Relaxed structures: AgIn2Sn2

One point defect at a time was put into AgIn2Sn2: In-on-Ag antisite; In vacancy (next to 4 Ag, 4 In and 4 Sn). The perfect cell has 25 atoms. Its lattice was held, and the atoms relaxed.

AgIn2Sn2 (I4mm), relaxed in r2SCAN:
{"group": "I4mm", "cell": {"a": 3.237, "c": 23.492}, "sites": [["Ag", "2a", 0, 0, 0.1983], ["In", "2a", 0, 0, 0.3968], ["In", "2a", 0, 0, 0.6139], ["Sn", "2a", 0, 0, 0.0064], ["Sn", "2a", 0, 0, 0.7846]]}

A neutral In-on-Ag antisite in AgIn2Sn2 (I4mm), 25-atom cell, relaxed in r2SCAN:
{"group": "I4", "cell": {"a": 7.237, "c": 23.492}, "sites": [["Ag", "8c", 0.0952, 0.313, 0.1011], ["In", "2a", 0, 0, 0.1815], ["In", "2a", 0, 0, 0.4057], ["In", "2a", 0, 0, 0.6004], ["In", "8c", 0.0955, 0.2943, 0.9022], ["In", "8c", 0.1104, 0.3076, 0.6899], ["Sn", "2a", 0, 0, 0.0221], ["Sn", "2a", 0, 0, 0.786], ["Sn", "8c", 0.0955, 0.2977, 0.298], ["Sn", "8c", 0.1062, 0.3057, 0.51]]}

A neutral In-on-Ag antisite in AgIn2Sn2 (I4mm), 25-atom cell, relaxed in PBEsol:
{"group": "I4", "cell": {"a": 7.266, "c": 22.593}, "sites": [["Ag", "8c", 0.096, 0.3132, 0.1006], ["In", "2a", 0, 0, 0.1808], ["In", "2a", 0, 0, 0.405], ["In", "2a", 0, 0, 0.6025], ["In", "8c", 0.0952, 0.296, 0.9025], ["In", "8c", 0.1112, 0.3083, 0.69], ["Sn", "2a", 0, 0, 0.0199], ["Sn", "2a", 0, 0, 0.7906], ["Sn", "8c", 0.096, 0.2977, 0.2972], ["Sn", "8c", 0.1076, 0.3048, 0.5099]]}

A neutral In vacancy (next to 4 Ag, 4 In and 4 Sn) in AgIn2Sn2 (I4mm), 25-atom cell, relaxed in r2SCAN:
{"group": "I4", "cell": {"a": 7.237, "c": 23.492}, "sites": [["Ag", "2a", 0, 0, 0.4053], ["Ag", "8c", 0.0958, 0.3072, 0.9038], ["In", "2a", 0, 0, 0.2021], ["In", "8c", 0.0933, 0.2963, 0.7024], ["In", "8c", 0.1308, 0.3049, 0.4866], ["Sn", "2a", 0, 0, 0.5857], ["Sn", "2a", 0, 0, 0.8252], ["Sn", "8c", 0.0926, 0.3002, 0.0911], ["Sn", "8c", 0.1011, 0.298, 0.315]]}

A neutral In vacancy (next to 4 Ag, 4 In and 4 Sn) in AgIn2Sn2 (I4mm), 25-atom cell, relaxed in PBEsol:
{"group": "I4", "cell": {"a": 7.266, "c": 22.593}, "sites": [["Ag", "2a", 0, 0, 0.4056], ["Ag", "8c", 0.0953, 0.2988, 0.9027], ["In", "2a", 0, 0, 0.203], ["In", "8c", 0.0973, 0.2984, 0.7029], ["In", "8c", 0.1237, 0.3045, 0.4858], ["Sn", "2a", 0, 0, 0.5905], ["Sn", "2a", 0, 0, 0.8199], ["Sn", "8c", 0.0935, 0.299, 0.0915], ["Sn", "8c", 0.0995, 0.2986, 0.3158]]}
